Relaxed structures: PdCu2Sn2

In PdCu2Sn2, every Pd atom was replaced by Co, Ni or Ag. Each began in the structure of PdCu2Sn2, and the atoms and the lattice relaxed within its symmetry.

PdCu2Sn2 (P-6m2), relaxed in AM05 (VASP):
{"group": "P-6m2", "cell": {"a": 4.408, "c": 5.226}, "sites": [["Cu", "2i", "2/3", "1/3", 0.2422], ["Pd", "1b", 0, 0, 0.5], ["Sn", "1a", 0, 0, 0], ["Sn", "1d", "1/3", "2/3", 0.5]]}

PdCu2Sn2 (P-6m2), relaxed in SOGGA (VASP):
{"group": "P-6m2", "cell": {"a": 4.398, "c": 5.213}, "sites": [["Cu", "2i", "2/3", "1/3", 0.2427], ["Pd", "1b", 0, 0, 0.5], ["Sn", "1a", 0, 0, 0], ["Sn", "1d", "1/3", "2/3", 0.5]]}

PdCu2Sn2 (P-6m2), relaxed in r2SCAN+rVV10 (our DFT code):
{"group": "P-6m2", "cell": {"a": 4.417, "c": 5.248}, "sites": [["Cu", "2i", "2/3", "1/3", 0.24], ["Pd", "1b", 0, 0, 0.5], ["Sn", "1a", 0, 0, 0], ["Sn", "1d", "1/3", "2/3", 0.5]]}

PdCu2Sn2 (P-6m2), relaxed in HSE06 (our DFT code):
{"group": "P-6m2", "cell": {"a": 4.454, "c": 5.28}, "sites": [["Cu", "2i", "2/3", "1/3", 0.2414], ["Pd", "1b", 0, 0, 0.5], ["Sn", "1a", 0, 0, 0], ["Sn", "1d", "1/3", "2/3", 0.5]]}

PdCu2Sn2 (P-6m2), relaxed in HSE12s (our DFT code):
{"group": "P-6m2", "cell": {"a": 4.458, "c": 5.287}, "sites": [["Cu", "2i", "2/3", "1/3", 0.2418], ["Pd", "1b", 0, 0, 0.5], ["Sn", "1a", 0, 0, 0], ["Sn", "1d", "1/3", "2/3", 0.5]]}

PdCu2Sn2 (P-6m2), relaxed in LDA (SIESTA):
{"group": "P-6m2", "cell": {"a": 4.392, "c": 5.193}, "sites": [["Cu", "2i", "2/3", "1/3", 0.2438], ["Pd", "1b", 0, 0, 0.5], ["Sn", "1a", 0, 0, 0], ["Sn", "1d", "1/3", "2/3", 0.5]]}

CoCu2Sn2 (P-6m2), relaxed in PBEsol (our DFT code):
{"group": "P-6m2", "cell": {"a": 4.244, "c": 5.073}, "sites": [["Co", "1b", 0, 0, 0.5], ["Cu", "2i", "2/3", "1/3", 0.2494], ["Sn", "1a", 0, 0, 0], ["Sn", "1d", "1/3", "2/3", 0.5]]}

CoCu2Sn2 (P-6m2), relaxed in AM05 (VASP):
{"group": "P-6m2", "cell": {"a": 4.238, "c": 5.065}, "sites": [["Co", "1b", 0, 0, 0.5], ["Cu", "2i", "2/3", "1/3", 0.2498], ["Sn", "1a", 0, 0, 0], ["Sn", "1d", "1/3", "2/3", 0.5]]}

CoCu2Sn2 (P-6m2), relaxed in SOGGA (VASP):
{"group": "P-6m2", "cell": {"a": 4.229, "c": 5.056}, "sites": [["Co", "1b", 0, 0, 0.5], ["Cu", "2i", "2/3", "1/3", 0.25], ["Sn", "1a", 0, 0, 0], ["Sn", "1d", "1/3", "2/3", 0.5]]}

CoCu2Sn2 (P-6m2), relaxed in r2SCAN+rVV10 (our DFT code):
{"group": "P-6m2", "cell": {"a": 4.245, "c": 5.077}, "sites": [["Co", "1b", 0, 0, 0.5], ["Cu", "2i", "2/3", "1/3", 0.249], ["Sn", "1a", 0, 0, 0], ["Sn", "1d", "1/3", "2/3", 0.5]]}

CoCu2Sn2 (P-6m2), relaxed in HSE06 (our DFT code):
{"group": "P-6m2", "cell": {"a": 4.275, "c": 5.082}, "sites": [["Co", "1b", 0, 0, 0.5], ["Cu", "2i", "2/3", "1/3", 0.2505], ["Sn", "1a", 0, 0, 0], ["Sn", "1d", "1/3", "2/3", 0.5]]}

CoCu2Sn2 (P-6m2), relaxed in HSE12s (our DFT code):
{"group": "P-6m2", "cell": {"a": 4.289, "c": 5.078}, "sites": [["Co", "1b", 0, 0, 0.5], ["Cu", "2i", "2/3", "1/3", 0.2516], ["Sn", "1a", 0, 0, 0], ["Sn", "1d", "1/3", "2/3", 0.5]]}

NiCu2Sn2 (P-6m2), relaxed in PBEsol (our DFT code):
{"group": "P-6m2", "cell": {"a": 4.273, "c": 5.058}, "sites": [["Cu", "2i", "2/3", "1/3", 0.2482], ["Ni", "1b", 0, 0, 0.5], ["Sn", "1a", 0, 0, 0], ["Sn", "1d", "1/3", "2/3", 0.5]]}

NiCu2Sn2 (P-6m2), relaxed in AM05 (VASP):
{"group": "P-6m2", "cell": {"a": 4.267, "c": 5.052}, "sites": [["Cu", "2i", "2/3", "1/3", 0.2486], ["Ni", "1b", 0, 0, 0.5], ["Sn", "1a", 0, 0, 0], ["Sn", "1d", "1/3", "2/3", 0.5]]}

NiCu2Sn2 (P-6m2), relaxed in SOGGA (VASP):
{"group": "P-6m2", "cell": {"a": 4.256, "c": 5.04}, "sites": [["Cu", "2i", "2/3", "1/3", 0.2488], ["Ni", "1b", 0, 0, 0.5], ["Sn", "1a", 0, 0, 0], ["Sn", "1d", "1/3", "2/3", 0.5]]}

NiCu2Sn2 (P-6m2), relaxed in r2SCAN+rVV10 (our DFT code):
{"group": "P-6m2", "cell": {"a": 4.273, "c": 5.062}, "sites": [["Cu", "2i", "2/3", "1/3", 0.2477], ["Ni", "1b", 0, 0, 0.5], ["Sn", "1a", 0, 0, 0], ["Sn", "1d", "1/3", "2/3", 0.5]]}

NiCu2Sn2 (P-6m2), relaxed in HSE06 (our DFT code):
{"group": "P-6m2", "cell": {"a": 4.303, "c": 5.102}, "sites": [["Cu", "2i", "2/3", "1/3", 0.248], ["Ni", "1b", 0, 0, 0.5], ["Sn", "1a", 0, 0, 0], ["Sn", "1d", "1/3", "2/3", 0.5]]}

NiCu2Sn2 (P-6m2), relaxed in HSE12s (our DFT code):
{"group": "P-6m2", "cell": {"a": 4.304, "c": 5.101}, "sites": [["Cu", "2i", "2/3", "1/3", 0.2484], ["Ni", "1b", 0, 0, 0.5], ["Sn", "1a", 0, 0, 0], ["Sn", "1d", "1/3", "2/3", 0.5]]}

AgCu2Sn2 (P-6m2), unstable to distortion according to a learned potential, relaxed in AM05 (VASP):
{"group": "P-6m2", "cell": {"a": 4.493, "c": 5.414}, "sites": [["Ag", "1b", 0, 0, 0.5], ["Cu", "2i", "2/3", "1/3", 0.2381], ["Sn", "1a", 0, 0, 0], ["Sn", "1d", "1/3", "2/3", 0.5]]}

AgCu2Sn2 (P-6m2), unstable to distortion according to a learned potential, relaxed in SOGGA (VASP):
{"group": "P-6m2", "cell": {"a": 4.478, "c": 5.384}, "sites": [["Ag", "1b", 0, 0, 0.5], ["Cu", "2i", "2/3", "1/3", 0.2393], ["Sn", "1a", 0, 0, 0], ["Sn", "1d", "1/3", "2/3", 0.5]]}

AgCu2Sn2 (P-6m2), unstable to distortion according to a learned potential, relaxed in r2SCAN+rVV10 (our DFT code):
{"group": "P-6m2", "cell": {"a": 4.5, "c": 5.452}, "sites": [["Ag", "1b", 0, 0, 0.5], ["Cu", "2i", "2/3", "1/3", 0.2338], ["Sn", "1a", 0, 0, 0], ["Sn", "1d", "1/3", "2/3", 0.5]]}

AgCu2Sn2 (P-6m2), unstable to distortion according to a learned potential, relaxed in HSE06 (our DFT code):
{"group": "P-6m2", "cell": {"a": 4.564, "c": 5.482}, "sites": [["Ag", "1b", 0, 0, 0.5], ["Cu", "2i", "2/3", "1/3", 0.238], ["Sn", "1a", 0, 0, 0], ["Sn", "1d", "1/3", "2/3", 0.5]]}

AgCu2Sn2 (P-6m2), unstable to distortion according to a learned potential, relaxed in HSE12s (our DFT code):
{"group": "P-6m2", "cell": {"a": 4.574, "c": 5.504}, "sites": [["Ag", "1b", 0, 0, 0.5], ["Cu", "2i", "2/3", "1/3", 0.2382], ["Sn", "1a", 0, 0, 0], ["Sn", "1d", "1/3", "2/3", 0.5]]}

AgCu2Sn2 (P-6m2), unstable to distortion according to a learned potential, relaxed in LDA (SIESTA):
{"group": "P-6m2", "cell": {"a": 4.475, "c": 5.355}, "sites": [["Ag", "1b", 0, 0, 0.5], ["Cu", "2i", "2/3", "1/3", 0.2424], ["Sn", "1a", 0, 0, 0], ["Sn", "1d", "1/3", "2/3", 0.5]]}

NiCu2Sn2 (P-6m2), held on the lattice of PdCu2Sn2, relaxed in r2SCAN (our DFT code):
{"group": "P-6m2", "cell": {"a": 4.437, "c": 5.273}, "sites": [["Cu", "2i", "2/3", "1/3", 0.2484], ["Ni", "1b", 0, 0, 0.5], ["Sn", "1a", 0, 0, 0], ["Sn", "1d", "1/3", "2/3", 0.5]]}

NiCu2Sn2 (P-6m2), held on the lattice of PdCu2Sn2, relaxed in PBEsol (our DFT code):
{"group": "P-6m2", "cell": {"a": 4.415, "c": 5.236}, "sites": [["Cu", "2i", "2/3", "1/3", 0.2495], ["Ni", "1b", 0, 0, 0.5], ["Sn", "1a", 0, 0, 0], ["Sn", "1d", "1/3", "2/3", 0.5]]}

NiCu2Sn2 (P-6m2), held on the lattice of PdCu2Sn2, relaxed in AM05 (VASP):
{"group": "P-6m2", "cell": {"a": 4.408, "c": 5.226}, "sites": [["Cu", "2i", "2/3", "1/3", 0.2501], ["Ni", "1b", 0, 0, 0.5], ["Sn", "1a", 0, 0, 0], ["Sn", "1d", "1/3", "2/3", 0.5]]}

NiCu2Sn2 (P-6m2), held on the lattice of PdCu2Sn2, relaxed in SOGGA (VASP):
{"group": "P-6m2", "cell": {"a": 4.398, "c": 5.212}, "sites": [["Cu", "2i", "2/3", "1/3", 0.2504], ["Ni", "1b", 0, 0, 0.5], ["Sn", "1a", 0, 0, 0], ["Sn", "1d", "1/3", "2/3", 0.5]]}

NiCu2Sn2 (P-6m2), held on the lattice of PdCu2Sn2, relaxed in r2SCAN+rVV10 (our DFT code):
{"group": "P-6m2", "cell": {"a": 4.417, "c": 5.248}, "sites": [["Cu", "2i", "2/3", "1/3", 0.2485], ["Ni", "1b", 0, 0, 0.5], ["Sn", "1a", 0, 0, 0], ["Sn", "1d", "1/3", "2/3", 0.5]]}

NiCu2Sn2 (P-6m2), held on the lattice of PdCu2Sn2, relaxed in HSE06 (our DFT code):
{"group": "P-6m2", "cell": {"a": 4.454, "c": 5.28}, "sites": [["Cu", "2i", "2/3", "1/3", 0.2487], ["Ni", "1b", 0, 0, 0.5], ["Sn", "1a", 0, 0, 0], ["Sn", "1d", "1/3", "2/3", 0.5]]}

NiCu2Sn2 (P-6m2), held on the lattice of PdCu2Sn2, relaxed in HSE12s (our DFT code):
{"group": "P-6m2", "cell": {"a": 4.458, "c": 5.287}, "sites": [["Cu", "2i", "2/3", "1/3", 0.2491], ["Ni", "1b", 0, 0, 0.5], ["Sn", "1a", 0, 0, 0], ["Sn", "1d", "1/3", "2/3", 0.5]]}
